Computed properties of TaTiGe2Si2 (C2/m)

This crystal was built from TaMoGe2Si2 (C2/m; itself made from MoSi2 by substitution) by replacing Mo by Ti.

Our DFT code relaxed the cell in r2SCAN, with our DFT code's soft PAW datasets, plane waves to 500 eV, Gaussian smearing of 0.1 eV. A copy was also relaxed with the hybrid HSE06 (our DFT code).

Computing times, on virtual CPUs of a shared Intel Xeon server
Method | k-points | One run
r2SCAN (our DFT code) | 13×13×7 | 3 min on 1 CPU
r2SCAN+SOC (our DFT code) | 13×13×7 | 2 min on 4 CPUs
HSE06 (our DFT code) | 11×11×6 | 78 s on 8 CPUs
One run is the wall time to compute the 6-atom cell from scratch, at fixed geometry with those k-points, plus any analysis of its bands, orbitals and charges, which differs between methods.

The plasma energy is the unscreened one, from the bands' slopes on the Fermi surface, which was sampled on a fine grid of its own, and not on the k-mesh. It is not the plasmon's energy, which is shifted by transitions between bands. Among metals that have been measured, Drude fits to optical data mostly come within 10% of such values for simple and noble metals. They are up to about 40% lower for transition metals and their compounds, and lower still for strongly correlated ones. The mean over directions is a root mean square. Spin-orbit coupling can matter with Ta: in tests on metals with 5d elements, it lowered the plasma energy by 5% typically and 17% at most. The resistivity is only the part that phonons cause in a perfect, ordered crystal, by the Boltzmann equation with harmonic phonons and no thermal expansion. In tests, half of 74 compounds measured 1.1 to 2 times r2SCAN's value, or 1.2 to 2.1 times PBEsol's, in part from their defects. A quarter measured more, carbides often several times as much, and a few about a third less than was computed. Spin-orbit coupling is left out, and can matter with Ta: in tests with Ta, W, Re, Ir and Pt, leaving it out put the resistivity 4 to 36% low. The mean over directions is the inverse of the mean conductivity, and is near a polycrystal's value. HSE06 tends to make a metal's bands too wide and its moments too large, so a GGA is often nearer to measurement.

Method | Formation energy (eV/atom) | Volume per atom (Å³) | Resistivity from phonons at 300 K (mean over directions), in μΩ cm | Drude plasma energy (mean over directions), in eV
r2SCAN | −0.245 | 15.24 | 19.4 | 5.27
HSE06 | −0.295 | 15.16 | n/a | n/a

It has no band gap in r2SCAN, and the states at the Fermi level are mainly Ti d and Ta d. It has none in HSE06 either. SOGGA in the program VASP disagrees on the formation energy, giving −0.473 eV/atom.

At 0 K, r2SCAN finds no imaginary vibration in a supercell of 192 atoms.

The crystal is monoclinic (C2/m). Its primitive cell in POSCAR format:
TaTiGe2Si2
1.0
4.4542 -1.6602 0.0488
4.4542 1.6602 0.0488
-2.4955 0 6.1569
Si Ge Ti Ta
2 2 1 1
Direct
0.3319 0.3319 0.1595
0.6681 0.6681 0.8405
0.6641 0.6641 0.3301
0.3359 0.3359 0.6699
0 0 0.5
0 0 0